Relaxed structures: DyTaO4

Biaxial strain was applied to DyTaO4 in the (010) plane. Positive strain is tensile. The atoms and the rest of the lattice relaxed, so that the only stress is the imposed one.

DyTaO4 (P2/c), -1% biaxial strain in the (010) plane, spin-polarized, relaxed in PBEsol (VASP):
{"group": "P2/c", "cell": {"a": 5.068, "b": 5.49, "c": 5.249, "beta": 96.99}, "sites": [["Dy", "2e", 0, 0.2319, 0.75], ["O", "4g", 0.2498, 0.0832, 0.1003], ["O", "4g", 0.2674, 0.4372, 0.496], ["Ta", "2f", 0.5, 0.309, 0.25]]}

DyTaO4 (P2/c), +1% biaxial strain in the (010) plane, spin-polarized, relaxed in PBEsol (VASP):
{"group": "P2/c", "cell": {"a": 5.171, "b": 5.382, "c": 5.355, "beta": 96.99}, "sites": [["Dy", "2e", 0, 0.2333, 0.75], ["O", "4g", 0.2499, 0.0804, 0.1028], ["O", "4g", 0.2688, 0.4403, 0.4896], ["Ta", "2f", 0.5, 0.3076, 0.25]]}

DyTaO4 (P2/c), +2% biaxial strain in the (010) plane, spin-polarized, relaxed in PBEsol (VASP):
{"group": "P2/c", "cell": {"a": 5.222, "b": 5.333, "c": 5.408, "beta": 96.99}, "sites": [["Dy", "2e", 0, 0.234, 0.75], ["O", "4g", 0.2501, 0.079, 0.1044], ["O", "4g", 0.2698, 0.4418, 0.4869], ["Ta", "2f", 0.5, 0.3071, 0.25]]}

DyTaO4 (P2/c), +2% biaxial strain in the (010) plane, other dimensions held, spin-polarized, relaxed in PBEsol (VASP):
{"group": "P2/c", "cell": {"a": 5.222, "b": 5.434, "c": 5.408, "beta": 96.99}, "sites": [["Dy", "2e", 0, 0.2308, 0.75], ["O", "4g", 0.2488, 0.0859, 0.1062], ["O", "4g", 0.2718, 0.4377, 0.4933], ["Ta", "2f", 0.5, 0.3107, 0.25]]}
